Crystal record: AgBiCrMoO8 (I-4)

AgBiCrMoO8 was modelled from AgBiCr2O8 (I-4) by replacing 50% of the Cr by Mo in an ordered pattern.

How was it computed?
The geometry is from PBE (Quantum ESPRESSO, 50 Ry cutoff) under symmetry constraints. Single-point runs followed with PBE+U (GPAW; U = 3.7 eV on Cr 3d). Values from the machine-learned potential MACE-MPA-0 follow a separate relaxation.

Computing times, on virtual CPUs of a shared server
Method | k-points | One run
PBE (Quantum ESPRESSO) | 6×6×6 | 2.5 min on 8 CPUs
PBE+U (GPAW) | 6×6×6 | not given
r2SCAN (VASP) | 6×6×6 | not given
MACE-MPA-0 | n/a | under 1 s on 1 CPU
One run is the wall time to compute the 12-atom cell from scratch, at fixed geometry with those k-points, plus any analysis of its bands, orbitals and charges, which differs between methods.

The properties listed below are for a state with no moment on Cr. Spin-orbit coupling is left out of the properties listed below, though the crystal holds Bi. In PBE, the conduction edge lies off the points of symmetry and was only roughly located, which at times puts the electron mass 10% or more off.

Where are the atoms?
The crystal is tetragonal (I-4). Its primitive cell in POSCAR format:
AgBiCrMoO8
1.0
-5.2319 0 0
0 5.2319 0
2.6159 -2.6159 -5.9205
O Mo Cr Ag Bi
8 1 1 1 1
Direct
0.4185 0.7967 0.3322
0.8498 0.9328 0.1528
0.4645 0.5815 0.6678
0.2033 0.0863 0.6678
0.0672 0.697 0.8472
0.9137 0.5355 0.3322
0.78 0.1502 0.8472
0.303 0.22 0.1528
0.25 0.75 0.5
0 0 0
0.75 0.25 0.5
0.5 0.5 0

What is known of its stability?
At 0 K, MACE-MPA-0 finds it unstable, with imaginary vibration at the zone centre (down to 42i cm⁻¹). Its PBE energy of mixing from AgBiCr2O8 and AgBiMo2O8 in the I-4 structure is −4 meV/atom.

What does the calculation predict?
Method | Band gap (eV) | Formation energy (eV/atom) | Volume per atom (Å³) | Harmonic-mean electron mass (m_e)
PBE | 1.41 | −1.548 | 13.50 | 1.747
PBE+U | 1.56 | n/a | n/a | 1.866
MACE-MPA-0 | n/a | n/a | 13.72 | n/a

In PBE the gap is indirect; the valence edge is mainly Ag d and O p.